Relaxed structures: Al2InGa3Sb6

One point defect at a time was put into Al2InGa3Sb6: Sb-on-Ga antisite (site 2 of 2); In-on-Sb antisite (site 3 of 4). The perfect cell has 36 atoms. Its lattice was held, and the atoms relaxed.

Al2InGa3Sb6 (Cm), relaxed in r2SCAN:
{"group": "Cm", "cell": {"a": 7.612, "b": 13.185, "c": 7.621, "beta": 109.44}, "sites": [["Al", "4b", 0.1667, 0.334, 0.4999], ["Ga", "2a", 0.1664, 0.5, 0.9999], ["Ga", "4b", 0.1667, 0.1688, 0.0004], ["In", "2a", 0.1669, 0, 0.4998], ["Sb", "2a", 0.2772, 0.5, 0.3691], ["Sb", "2a", 0.2952, 0, 0.8904], ["Sb", "4b", 0.2921, 0.3342, 0.8745], ["Sb", "4b", 0.2967, 0.1742, 0.3705]]}

Al2InGa3Sb6 (Cm), relaxed in PBEsol:
{"group": "Cm", "cell": {"a": 7.582, "b": 13.132, "c": 7.593, "beta": 109.45}, "sites": [["Al", "4b", 0.1665, 0.334, 0.4996], ["Ga", "2a", 0.1669, 0.5, 0.0005], ["Ga", "4b", 0.1667, 0.1688, 0.9998], ["In", "2a", 0.1665, 0, 0.5001], ["Sb", "2a", 0.0382, 0, 0.1099], ["Sb", "2a", 0.056, 0.5, 0.6312], ["Sb", "4b", 0.037, 0.174, 0.6297], ["Sb", "4b", 0.0411, 0.3341, 0.1251]]}

A neutral Sb-on-Ga antisite (site 2 of 2) in Al2InGa3Sb6 (Cm), 36-atom cell, relaxed in r2SCAN:
36
Lattice="-4.3953 5.0749 7.1862 2.1974 -6.3439 7.1862 8.7895 5.0746 7.1857" pbc="T T T"
Sb -0.104 0.069 2.659
In 2.18 -1.216 3.64
Sb 0.258 2.719 6.132
Sb 4.409 2.526 6.28
Sb 2.207 -1.24 6.427
Ga 2.183 -6.291 7.192
Ga 0.022 -2.563 7.18
Sb -2.096 1.25 7.223
Ga 6.565 1.241 7.17
Ga 2.229 1.308 7.199
Ga 4.393 5.037 7.217
Sb 4.433 -2.629 9.788
Sb 0.077 -2.481 9.829
Sb 2.077 1.332 9.85
Sb 6.657 1.297 9.813
Sb 0.078 5.111 9.846
Sb 4.382 4.949 9.861
Sb -2.25 1.147 10.173
Al 2.23 -3.766 10.687
Al 6.587 3.776 10.728
Al 0.012 -0.024 10.824
In 4.369 -0.001 10.775
Al 2.181 3.804 10.779
Al -0.005 7.595 10.775
Al 8.699 -0.036 10.851
Sb 6.575 3.577 13.382
Sb 2.19 3.811 13.441
Sb 0.017 -0.017 13.491
Sb 8.754 -0.017 13.516
Sb 4.275 7.685 13.526
Sb 4.413 0.013 13.584
Ga 0.029 2.525 14.334
Ga 2.225 -1.217 14.387
Ga 4.34 2.54 14.372
Sb 4.288 2.592 17.025
In 6.585 1.262 17.918

A neutral Sb-on-Ga antisite (site 2 of 2) in Al2InGa3Sb6 (Cm), 36-atom cell, relaxed in PBEsol:
36
Lattice="-4.377 5.055 7.1599 2.1892 -6.3181 7.1599 8.7554 5.0549 7.1608" pbc="T T T"
Sb -0.104 0.069 2.647
In 2.169 -1.207 3.626
Al 4.37 2.511 3.583
Sb 0.263 2.711 6.115
Sb 4.394 2.519 6.261
Sb 2.201 -1.237 6.401
Ga 2.18 -6.267 7.164
Ga 0.026 -2.554 7.151
Sb -2.075 1.242 7.19
Ga 2.226 1.298 7.176
Ga 4.379 5.019 7.189
Sb 4.414 -2.615 9.753
Sb 0.071 -2.471 9.789
Sb 2.073 1.325 9.815
Sb 6.624 1.293 9.777
Sb 4.363 4.934 9.824
Sb 0.075 5.092 9.811
Sb -2.242 1.15 10.12
Al 2.217 -3.749 10.65
In 4.351 -0.002 10.741
Al 2.173 3.79 10.744
Al 6.559 3.765 10.692
Al 0.012 -0.023 10.782
Al 8.66 -0.035 10.81
Sb 6.55 3.559 13.337
Sb 0.016 -0.013 13.439
Sb 2.184 3.796 13.396
Sb 4.398 0.012 13.535
Sb 8.725 -0.017 13.465
Sb 4.267 7.65 13.482
Ga 2.212 -1.207 14.338
Ga 0.031 2.516 14.279
Ga 4.322 2.529 14.324
Ga 2.164 6.289 14.304
Sb 4.273 2.578 16.967
In 6.561 1.257 17.86

A neutral In-on-Sb antisite (site 3 of 4) in Al2InGa3Sb6 (Cm), 36-atom cell, relaxed in r2SCAN:
36
Lattice="-4.3953 5.0749 7.1862 2.1974 -6.3439 7.1862 8.7895 5.0746 7.1857" pbc="T T T"
Sb -0.112 0.072 2.67
In 2.186 -1.276 3.615
Sb 4.382 2.538 6.285
Sb -0.003 2.555 6.281
Sb 2.184 -1.257 6.425
Ga 2.188 -6.329 7.202
Ga 4.398 -2.54 7.201
Ga -2.17 1.243 7.162
Ga 2.187 1.3 7.193
Ga 6.571 1.27 7.169
Ga 4.475 5.054 7.22
Sb -2.189 1.174 9.809
Sb 6.694 1.307 9.821
Sb 0.067 5.127 9.839
Sb 4.401 -2.642 9.852
Sb 0.076 -2.455 9.868
Sb 2.111 1.333 9.852
Sb 4.382 4.943 9.873
Al 2.187 -3.781 10.778
Al -0.003 0.024 10.797
In 4.41 0.003 10.78
Al 2.169 3.81 10.799
Al 6.59 3.78 10.79
In 8.749 0.028 13.403
Sb -0.015 0.015 13.484
Sb 2.187 3.807 13.482
Sb 6.614 3.777 13.483
Sb 4.434 -0.021 13.584
Sb 4.39 7.621 13.579
Ga 4.388 2.537 14.341
Ga 2.2 -1.265 14.374
Ga 8.805 2.475 14.406
Sb 4.307 2.58 16.99
Al 4.418 5.053 17.927
Al 2.204 1.273 17.965
In 6.589 1.261 17.95

A neutral In-on-Sb antisite (site 3 of 4) in Al2InGa3Sb6 (Cm), 36-atom cell, relaxed in PBEsol:
36
Lattice="-4.377 5.055 7.1599 2.1892 -6.3181 7.1599 8.7554 5.0549 7.1608" pbc="T T T"
Sb -0.103 0.066 2.657
In 2.181 -1.272 3.604
Sb 0 2.547 6.258
Sb 4.367 2.534 6.266
Sb 2.176 -1.256 6.401
Ga -2.159 1.242 7.13
Ga 6.546 1.265 7.137
Ga 4.38 -2.533 7.173
Ga 2.179 1.296 7.165
Ga 4.466 5.042 7.198
Sb 4.385 -2.627 9.814
Sb 0.074 -2.448 9.825
Sb -2.179 1.172 9.768
Sb 2.107 1.325 9.814
Sb 6.665 1.303 9.778
Sb 4.366 4.928 9.839
Sb 0.066 5.108 9.8
Al 2.18 -3.768 10.739
In 4.395 0.004 10.743
In 4.375 7.576 10.732
Al -0.004 0.024 10.765
Al 2.159 3.794 10.766
Al 6.568 3.766 10.755
Sb -0.021 0.008 13.443
In 8.724 0.024 13.356
Sb 2.179 3.79 13.439
Sb 6.589 3.763 13.439
Sb 4.422 -0.025 13.536
Sb 4.377 7.592 13.534
Ga 2.19 -1.256 14.317
Ga 10.91 -1.241 14.331
Ga 4.374 2.524 14.287
Ga 8.764 2.464 14.348
Sb 4.298 2.573 16.928
Al 2.2 1.272 17.904
Al 4.399 5.041 17.869
